Relaxed structures: Al4NAs3

Hydrostatic pressure was applied to Al4NAs3. The atoms and the lattice relaxed at each pressure.

Al4NAs3 (Amm2), at 2 GPa, relaxed in r2SCAN (VASP):
{"group": "Amm2", "cell": {"a": 3.749, "b": 7.556, "c": 10.582}, "sites": [["Al", "2a", 0, 0, 0.0276], ["Al", "2a", 0, 0, 0.4989], ["Al", "4e", 0.5, 0.2131, 0.2337], ["As", "2b", 0.5, 0, 0.6317], ["As", "4d", 0, 0.2456, 0.8732], ["N", "2b", 0.5, 0, 0.1279]]}

Al4NAs3 (Amm2), at 2 GPa, relaxed in PBEsol (VASP):
{"group": "Amm2", "cell": {"a": 3.735, "b": 7.582, "c": 10.558}, "sites": [["Al", "2a", 0, 0, 0.0312], ["Al", "2a", 0, 0, 0.497], ["Al", "4e", 0.5, 0.2117, 0.2327], ["As", "2b", 0.5, 0, 0.6329], ["As", "4d", 0, 0.2427, 0.8733], ["N", "2b", 0.5, 0, 0.1269]]}

Al4NAs3 (Amm2), at 4 GPa, relaxed in r2SCAN (VASP):
{"group": "Amm2", "cell": {"a": 3.72, "b": 7.514, "c": 10.513}, "sites": [["Al", "2a", 0, 0, 0.0282], ["Al", "2a", 0, 0, 0.4986], ["Al", "4e", 0.5, 0.213, 0.2336], ["As", "2b", 0.5, 0, 0.6322], ["As", "4d", 0, 0.2447, 0.8733], ["N", "2b", 0.5, 0, 0.1273]]}

Al4NAs3 (Amm2), at 6 GPa, relaxed in r2SCAN (VASP):
{"group": "Amm2", "cell": {"a": 3.693, "b": 7.475, "c": 10.447}, "sites": [["Al", "2a", 0, 0, 0.0288], ["Al", "2a", 0, 0, 0.4982], ["Al", "4e", 0.5, 0.213, 0.2334], ["As", "2b", 0.5, 0, 0.6326], ["As", "4d", 0, 0.2439, 0.8734], ["N", "2b", 0.5, 0, 0.1268]]}

Al4NAs3 (Amm2), at 6 GPa, relaxed in PBEsol (VASP):
{"group": "Amm2", "cell": {"a": 3.673, "b": 7.501, "c": 10.417}, "sites": [["Al", "2a", 0, 0, 0.0324], ["Al", "2a", 0, 0, 0.496], ["Al", "4e", 0.5, 0.2115, 0.2323], ["As", "2b", 0.5, 0, 0.6341], ["As", "4d", 0, 0.2407, 0.8736], ["N", "2b", 0.5, 0, 0.1258]]}

Al4NAs3 (Amm2), at 8 GPa, relaxed in r2SCAN (VASP):
{"group": "Amm2", "cell": {"a": 3.669, "b": 7.439, "c": 10.386}, "sites": [["Al", "2a", 0, 0, 0.0294], ["Al", "2a", 0, 0, 0.4978], ["Al", "4e", 0.5, 0.2129, 0.2332], ["As", "2b", 0.5, 0, 0.6329], ["As", "4d", 0, 0.243, 0.8735], ["N", "2b", 0.5, 0, 0.1264]]}

Al4NAs3 (Amm2), at 8 GPa, relaxed in PBEsol (VASP):
{"group": "Amm2", "cell": {"a": 3.646, "b": 7.466, "c": 10.352}, "sites": [["Al", "2a", 0, 0, 0.0329], ["Al", "2a", 0, 0, 0.4955], ["Al", "4e", 0.5, 0.2114, 0.232], ["As", "2b", 0.5, 0, 0.6345], ["As", "4d", 0, 0.2398, 0.8738], ["N", "2b", 0.5, 0, 0.1254]]}
